Computed properties of LuZnPO (R-3m)

LuZnPO was built from YZnPO (R-3m) by replacing Y by Lu.

Method
r2SCAN: meta-GGA DFT (our DFT code), gave the structure
HSE06: hybrid DFT (VASP), at the r2SCAN geometry

Computing times, on virtual CPUs of a shared AMD EPYC server
Method | k-points | One run
r2SCAN (our DFT code) | 7×7×7 | 53 s on 1 CPU
r2SCAN-L (VASP) | 7×7×7 | not given
r2SCAN+D3(BJ) (our DFT code) | 7×7×7 | 26 s on 1 CPU
DD-RSH-CAM (our DFT code) | 4×4×4 | 1.7 min on 1 CPU
HSE06 (VASP) | 4×4×4 | not given
One run is the wall time to compute the 8-atom cell from scratch, at fixed geometry with those k-points, plus any analysis of its bands, orbitals and charges, which differs between methods. One run of DD-RSH-CAM (our DFT code) leaves out the run for its permittivity.

The formation energy's elemental references include orthorhombic P. For the thermal conductivity, force constants were fitted to randomly displaced supercells, with k-meshes of their own, for the phonons' Boltzmann equation with three-phonon, four-phonon and isotope scattering. The crystal is perfect, ordered and at its 0 K volume, and conduction and scattering by electrons are left out. With r2SCAN or PBEsol, half of about 90 measured crystals came within a fifth and nine in ten within a factor of 2, not counting the softest and most anharmonic, for which no value is given. A learned potential lacks long-range dipole forces, and is typically 10 to 25% from DFT.

Structure
The crystal is trigonal (R-3m). Its primitive cell in fractional coordinates:
a, b, c = 3.821, 3.821, 10.193 Å; α, β, γ = 100.8°, 90°, 120°
O 0.8056 0.6112 0.4169
O 0.1944 0.3888 0.5831
P 0.6108 0.2216 0.8323
P 0.3892 0.7784 0.1677
Zn 0.6961 0.3923 0.0884
Zn 0.3039 0.6077 0.9116
Lu 0.8791 0.7583 0.6374
Lu 0.1209 0.2417 0.3626

Stability
At 0 K, r2SCAN finds no imaginary vibration at the zone centre.

Properties
Band gap (eV): r2SCAN gives 1.32, HSE06 gives 1.78
Formation energy (eV/atom): r2SCAN gives −2.034
Volume per atom (Å³): r2SCAN gives 15.73
Mean lattice thermal conductivity at 300 K (W/(m K)): r2SCAN gives 6.31

In r2SCAN the gap is indirect; the valence edge is mainly P p. The machine-learned potential PET-OMat-S disagrees on the mean lattice thermal conductivity at 300 K, giving 4.14 W/(m K).